Relaxed structures: LiTaS2

A uniaxial stress strained LiTaS2 along [1-100]. Positive strain is tensile. Indices refer to the conventional cell of the ordered crystal (P63/mmc). The atoms and the rest of the lattice relaxed, so that the only stress is the imposed one.

LiTaS2 (P63/mmc), -0.5% uniaxial strain along [1-100], relaxed in r2SCAN (VASP):
{"group": "Cmcm", "cell": {"a": 3.352, "b": 5.769, "c": 12.91}, "sites": [["Li", "4a", 0, 0, 0], ["S", "8f", 0, 0.3335, 0.628], ["Ta", "4c", 0, 0.0002, 0.25]]}

LiTaS2 (P63/mmc), -0.5% uniaxial strain along [1-100], relaxed in PBEsol (GPAW):
{"group": "Cmcm", "cell": {"a": 3.322, "b": 5.72, "c": 12.913}, "sites": [["Li", "4a", 0, 0, 0], ["S", "8f", 0, 0.3337, 0.6283], ["Ta", "4c", 0, 0.0001, 0.25]]}

LiTaS2 (P63/mmc), -1% uniaxial strain along [1-100], relaxed in r2SCAN (VASP):
{"group": "Cmcm", "cell": {"a": 3.355, "b": 5.74, "c": 12.924}, "sites": [["Li", "4a", 0, 0, 0], ["S", "8f", 0, 0.3338, 0.6279], ["Ta", "4c", 0, 0.0004, 0.25]]}

LiTaS2 (P63/mmc), -1% uniaxial strain along [1-100], relaxed in PBEsol (GPAW):
{"group": "Cmcm", "cell": {"a": 3.326, "b": 5.691, "c": 12.929}, "sites": [["Li", "4a", 0, 0, 0], ["S", "8f", 0, 0.3342, 0.6283], ["Ta", "4c", 0, 0.0001, 0.25]]}

LiTaS2 (P63/mmc), -1.5% uniaxial strain along [1-100], relaxed in r2SCAN (VASP):
{"group": "Cmcm", "cell": {"a": 3.359, "b": 5.711, "c": 12.937}, "sites": [["Li", "4a", 0, 0, 0], ["S", "8f", 0, 0.334, 0.6279], ["Ta", "4c", 0, 0.0006, 0.25]]}

LiTaS2 (P63/mmc), -1.5% uniaxial strain along [1-100], relaxed in PBEsol (GPAW):
{"group": "Cmcm", "cell": {"a": 3.329, "b": 5.662, "c": 12.946}, "sites": [["Li", "4a", 0, 0, 0], ["S", "8f", 0, 0.3346, 0.6283], ["Ta", "4c", 0, 0.0002, 0.25]]}

LiTaS2 (P63/mmc), -1.5% uniaxial strain along [1-100], other dimensions held, relaxed in r2SCAN (VASP):
{"group": "Cmcm", "cell": {"a": 3.348, "b": 5.711, "c": 12.897}, "sites": [["Li", "4a", 0, 0, 0], ["S", "8f", 0, 0.334, 0.6275], ["Ta", "4c", 0, 0.0003, 0.25]]}

LiTaS2 (P63/mmc), -1.5% uniaxial strain along [1-100], other dimensions held, relaxed in PBEsol (GPAW):
{"group": "Cmcm", "cell": {"a": 3.319, "b": 5.662, "c": 12.898}, "sites": [["Li", "4a", 0, 0, 0], ["S", "8f", 0, 0.3344, 0.6278], ["Ta", "4c", 0, 0.0001, 0.25]]}
